Crystal record: Hf3ZrTi2Ge3 (Amm2)

Hf3ZrTi2Ge3 was built from HfTiGe (P-62m) by replacing 33.3% of the Ti by Zr in an ordered pattern.

We optimised the atoms and lattice with plane-wave r2SCAN in VASP, keeping the symmetry. We then ran SG4 (VASP) on the result. For comparison we relaxed it with PBEsol (GPAW) and the machine-learned potential MACE-MPA-0.

Computing times, on virtual CPUs of a shared AMD EPYC server
Method | k-points | One run
r2SCAN (VASP) | 6×6×9 | not given
r2SCAN (GPAW) | 6×6×9 | 5.6 min on 8 CPUs
PBEsol (GPAW) | 6×6×9 | 2.5 min on 6 CPUs
SG4 (VASP) | 6×6×9 | not given
MACE-MPA-0 | n/a | under 1 s on 1 CPU
PBEsol+DMFT (w2dynamics) | 10×6×6 | not given
One run is the wall time to compute the 9-atom cell from scratch, at fixed geometry with those k-points, plus any analysis of its bands, orbitals and charges, which differs between methods. DMFT's k-points and times are for primitive cells, which can have fewer atoms, and one run covers its bands and all the iterations of its loop.

SG4 is a GGA for solids, built on the semiclassical atom's expansion to fourth order. The density of states is a broadened average over interpolated bands, and can be 20% or more from the value at the Fermi level itself. The k-mesh alone can make changes of about 3% in the density of states, so its trend here is hardly resolved.

Method | Formation energy (eV/atom) | Volume per atom (Å³) | Bulk modulus (GPa) | Density of states within 0.4 eV of E_F (states/eV per atom)
r2SCAN | −0.720 | 18.38 | n/a | 0.56
PBEsol | −0.720 | 18.04 | n/a | 0.65
MACE-MPA-0 | −0.660 | 18.23 | 146 | n/a
SG4 | n/a | n/a | n/a | 0.65

It has no band gap in r2SCAN, and the states at the Fermi level are mainly Ti d and Hf d. Dynamical mean-field theory (PBEsol+DMFT in w2dynamics; U = 3.7 eV and J = 0.57 eV on Ti d) describes the paramagnet at 600 K. Such results depend on U and J. The paramagnet is a Fermi liquid. It has a mass enhancement of 1.1 and no large unscreened d moment.

At 0 K, MACE-MPA-0 finds no imaginary vibration in a supercell of 18 atoms. Its r2SCAN energy of mixing from HfTiGe and HfZrGe in the P-62m structure is +13 meV/atom.

Orthorhombic, Amm2 (No. 38), with a = 3.712 Å, b = 12.369 Å, c = 7.206 Å
Zr 2b (1/2, 0, 0.748)
Ti 4e (1/2, 0.1264, 0.128)
Ge 2a (0, 0, 0.013), 4e (1/2, 0.1696, 0.495)
Hf 2a (0, 0, 0.401), 4d (0, 0.2960, 0.297)